Computed properties of Ga3Al3As4Sb2 (Pmm2)

The starting structure is that of GaAs (F-43m), with 1/2 of the Ga replaced by Al and 1/3 of the As replaced by Sb in one ordered arrangement.

We optimised the atoms and lattice with plane-wave r2SCAN in our DFT code, keeping the symmetry. For comparison we relaxed it with PBEsol (our DFT code) and the machine-learned potential MACE-MPA-0.

Computing times, on virtual CPUs of a shared AMD EPYC server
Method | k-points | One run
r2SCAN (our DFT code) | 6×6×2 | 1.7 min on 1 CPU
r2SCAN (VASP) | 6×6×2 | not given
PBEsol (our DFT code) | 6×6×2 | 56 s on 1 CPU
r2SCAN+rVV10 (our DFT code) | 6×6×2 | 59 s on 1 CPU
SCAN+rVV10 (VASP) | 6×6×2 | not given
PBE0 (our DFT code) | 3×3×1 | 59 s on 1 CPU
HSE06 (our DFT code) | 3×3×1 | 54 s on 1 CPU
HSE06 (VASP) | 3×3×1 | not given
MACE-MPA-0 | n/a | under 1 s on 1 CPU
One run is the wall time to compute the 12-atom cell from scratch, at fixed geometry with those k-points, plus any analysis of its bands, orbitals and charges, which differs between methods. Semilocal runs correct the energies, forces and stresses of PBE0 (our DFT code), HSE06 (our DFT code) and HSE06 (VASP) for a coarse k-mesh, and a single run's time leaves them out.

The hardness isn't simulated, but is estimated as 0.151 times the shear modulus, by Teter's empirical rule. In tests on known covalent crystals, that was typically within 20% of the measured hardness, and at times 50% off. It leaves out the hardening of real samples by alloying, dopants and other defects.

data_Ga3Al3As4Sb2
_symmetry_space_group_name_H-M 'Pmm2'
_symmetry_Int_Tables_number 25
_cell_length_a 4.13
_cell_length_b 4.131
_cell_length_c 17.468
_cell_angle_alpha 90
_cell_angle_beta 90
_cell_angle_gamma 90
loop_
_atom_site_label
_atom_site_fract_x
_atom_site_fract_y
_atom_site_fract_z
Al1 0 0 0.9962
Al2 0.5 0.5 0.8372
Al3 0 0 0.3378
Ga1 0 0 0.6536
Ga2 0.5 0.5 0.4955
Ga3 0.5 0.5 0.1797
As1 0 0.5 0.5745
As2 0.5 0 0.4162
As3 0 0.5 0.2593
As4 0 0.5 0.9167
Sb1 0.5 0 0.7447
Sb2 0.5 0 0.0886

Property | r2SCAN | PBEsol | MACE-MPA-0
Formation energy (eV/atom) | −0.412 | −0.260 | −0.313
Bulk modulus (GPa) | n/a | 64 | 60
Vickers hardness estimate (GPa) | n/a | 5.5 | 4.4
Shear modulus (GPa) | n/a | 37 | 29

At 0 K, PBEsol finds no imaginary vibration at the zone centre.